Relaxed structures: TiHfO4

Biaxial strain was applied to TiHfO4 in the (001) plane. Positive strain is tensile. The atoms and the rest of the lattice relaxed, so that the only stress is the imposed one.

TiHfO4 (F-43m), -0.5% biaxial strain in the (001) plane, relaxed in PBEsol (ABINIT):
{"group": "I-4m2", "cell": {"a": 6.067, "c": 8.69}, "sites": [["Hf", "2b", 0, 0, 0.5], ["O", "8i", 0, 0.2584, 0.3707], ["Ti", "2c", 0, 0.5, 0.25]]}

TiHfO4 (F-43m), +0.5% biaxial strain in the (001) plane, relaxed in PBEsol (ABINIT):
{"group": "I-4m2", "cell": {"a": 6.128, "c": 8.554}, "sites": [["Hf", "2b", 0, 0, 0.5], ["O", "8i", 0, 0.2585, 0.3709], ["Ti", "2c", 0, 0.5, 0.25]]}

TiHfO4 (F-43m), +1% biaxial strain in the (001) plane, relaxed in PBEsol (ABINIT):
{"group": "I-4m2", "cell": {"a": 6.158, "c": 8.485}, "sites": [["Hf", "2b", 0, 0, 0.5], ["O", "8i", 0, 0.2586, 0.629], ["Ti", "2d", 0, 0.5, 0.75]]}

TiHfO4 (F-43m), +1% biaxial strain in the (001) plane, other dimensions held, relaxed in PBEsol (ABINIT):
{"group": "I-4m2", "cell": {"a": 6.158, "c": 8.623}, "sites": [["Hf", "2b", 0, 0, 0.5], ["O", "8i", 0, 0.2585, 0.6291], ["Ti", "2d", 0, 0.5, 0.75]]}
